Relaxed structures: TaSiC2

One point defect at a time was put into TaSiC2: Si vacancy; Li interstitial. The perfect cell has 28 atoms. Its lattice was held, and the atoms relaxed.

A neutral Si vacancy in TaSiC2 (R3m), 28-atom cell, relaxed in r2SCAN (VASP):
{"group": "R3", "cell": {"a": 8.474, "c": 16.595}, "sites": [["C", "3a", 0, 0, 0.1316], ["C", "3a", 0, 0, 0.6386], ["C", "9b", 0.0375, 0.2345, 0.2999], ["C", "9b", 0.0505, 0.2444, 0.7846], ["C", "9b", 0.1077, 0.7255, 0.6214], ["C", "9b", 0.1452, 0.7099, 0.1135], ["Si", "9b", 0.0457, 0.2368, 0.6667], ["Si", "9b", 0.139, 0.7053, 0.998], ["Ta", "3a", 0, 0, 0.5073], ["Ta", "9b", 0.0548, 0.2424, 0.1709], ["Ta", "9b", 0.1423, 0.7159, 0.503]]}

A neutral Si vacancy in TaSiC2 (R3m), 28-atom cell, relaxed in PBE (VASP):
{"group": "R3", "cell": {"a": 8.497, "c": 16.698}, "sites": [["C", "3a", 0, 0, 0.1315], ["C", "3a", 0, 0, 0.6386], ["C", "9b", 0.0374, 0.2343, 0.3], ["C", "9b", 0.0503, 0.2449, 0.7844], ["C", "9b", 0.1079, 0.7257, 0.6213], ["C", "9b", 0.1452, 0.7099, 0.1133], ["Si", "9b", 0.045, 0.2366, 0.6667], ["Si", "9b", 0.139, 0.7051, 0.998], ["Ta", "3a", 0, 0, 0.5077], ["Ta", "9b", 0.0553, 0.2428, 0.1714], ["Ta", "9b", 0.1424, 0.7157, 0.5029]]}

A neutral Li interstitial in TaSiC2 (R3m), 28-atom cell, relaxed in r2SCAN (VASP):
29
Lattice="3.6982 5.5315 3.2028 -0.9246 -5.5315 4.8042 4.6228 -5.5315 -1.6014" pbc="T T T"
Si 4.636 -5.462 -1.568
C 3.718 -4.935 0.027
Ta 3.694 -2.771 0.087
Si 4.602 -5.415 1.631
Ta 0.905 -2.761 1.575
Si 2.832 0.076 1.59
C 4.66 0.578 1.645
C 4.758 -7.404 1.682
Ta 6.498 -2.715 1.684
C 2.798 -1.882 1.749
Si 1.875 -5.542 3.238
C 3.712 -4.994 3.246
Ta 3.85 -2.867 3.233
Si 5.573 0.077 3.247
C 1.855 0.655 3.185
C 3.711 3.69 3.208
C 1.882 -7.428 3.266
C 5.63 -1.838 3.303
Li 1.971 -1.196 3.409
C 0.942 -4.993 4.822
C 2.767 -2.271 4.802
C 4.599 -7.394 4.905
Si 4.644 -5.503 4.853
C 6.457 -4.921 4.87
Ta 0.864 -2.868 4.949
Ta 6.571 -2.738 4.862
C 4.697 0.59 4.855
Si 2.814 0.703 4.862
Ta 3.735 -2.804 6.461

A neutral Li interstitial in TaSiC2 (R3m), 28-atom cell, relaxed in PBE (VASP):
29
Lattice="3.7086 5.5659 3.2117 -0.9271 -5.5659 4.8176 4.6357 -5.5659 -1.6059" pbc="T T T"
Si 4.649 -5.502 -1.57
C 3.727 -4.957 0.026
Ta 3.705 -2.782 0.094
Si 4.612 -5.452 1.634
Ta 0.908 -2.786 1.592
Si 2.837 0.085 1.594
C 4.673 0.586 1.648
C 4.768 -7.45 1.693
Ta 6.526 -2.742 1.688
C 2.805 -1.893 1.752
Si 1.88 -5.574 3.244
Ta 3.858 -2.888 3.245
C 1.856 0.657 3.193
C 3.731 3.71 3.22
C 1.891 -7.478 3.276
C 3.722 -5.023 3.256
C 5.64 -1.849 3.305
Si 5.588 0.074 3.253
Li 1.974 -1.205 3.413
C 0.944 -5.021 4.833
C 2.777 -2.259 4.817
C 4.613 -7.442 4.919
Si 4.658 -5.535 4.866
C 6.476 -4.95 4.887
Ta 6.585 -2.759 4.867
C 4.709 0.593 4.867
Si 2.819 0.704 4.876
Ta 0.874 -2.889 4.963
Ta 3.745 -2.824 6.477
